Relaxed structures: Co3Pd2Ni2

Biaxial strain was applied to Co3Pd2Ni2 in the (0001) plane. Positive strain is tensile. The atoms and the rest of the lattice relaxed, so that the only stress is the imposed one.

Co3Pd2Ni2 (R3m), -1.6% biaxial strain in the (0001) plane, spin-polarized, relaxed in PBE:
{"group": "R3m", "cell": {"a": 2.574, "c": 44.341}, "sites": [["Co", "3a", 0, 0, 0.0044], ["Co", "3a", 0, 0, 0.4273], ["Co", "3a", 0, 0, 0.7154], ["Ni", "3a", 0, 0, 0.1384], ["Ni", "3a", 0, 0, 0.5715], ["Pd", "3a", 0, 0, 0.2879], ["Pd", "3a", 0, 0, 0.8551]]}

Co3Pd2Ni2 (R3m), -0.8% biaxial strain in the (0001) plane, spin-polarized, relaxed in PBE:
{"group": "R3m", "cell": {"a": 2.595, "c": 44.1}, "sites": [["Co", "3a", 0, 0, 0.2846], ["Co", "3a", 0, 0, 0.5727], ["Co", "3a", 0, 0, 0.9956], ["Ni", "3a", 0, 0, 0.4285], ["Ni", "3a", 0, 0, 0.8616], ["Pd", "3a", 0, 0, 0.1448], ["Pd", "3a", 0, 0, 0.7122]]}

Co3Pd2Ni2 (R3m), +0.8% biaxial strain in the (0001) plane, spin-polarized, relaxed in PBE:
{"group": "R3m", "cell": {"a": 2.637, "c": 43.627}, "sites": [["Co", "3a", 0, 0, 0.2846], ["Co", "3a", 0, 0, 0.5727], ["Co", "3a", 0, 0, 0.9956], ["Ni", "3a", 0, 0, 0.4285], ["Ni", "3a", 0, 0, 0.8616], ["Pd", "3a", 0, 0, 0.1448], ["Pd", "3a", 0, 0, 0.7122]]}

Co3Pd2Ni2 (R3m), +1.6% biaxial strain in the (0001) plane, spin-polarized, relaxed in PBE:
{"group": "R3m", "cell": {"a": 2.658, "c": 43.395}, "sites": [["Co", "3a", 0, 0, 0.0044], ["Co", "3a", 0, 0, 0.4273], ["Co", "3a", 0, 0, 0.7154], ["Ni", "3a", 0, 0, 0.1385], ["Ni", "3a", 0, 0, 0.5714], ["Pd", "3a", 0, 0, 0.2878], ["Pd", "3a", 0, 0, 0.8552]]}

Co3Pd2Ni2 (R3m), +1.6% biaxial strain in the (0001) plane, other dimensions held, spin-polarized, relaxed in PBE:
{"group": "R3m", "cell": {"a": 2.658, "c": 43.861}, "sites": [["Co", "3a", 0, 0, 0.0044], ["Co", "3a", 0, 0, 0.4273], ["Co", "3a", 0, 0, 0.7154], ["Ni", "3a", 0, 0, 0.1384], ["Ni", "3a", 0, 0, 0.5715], ["Pd", "3a", 0, 0, 0.2878], ["Pd", "3a", 0, 0, 0.8552]]}
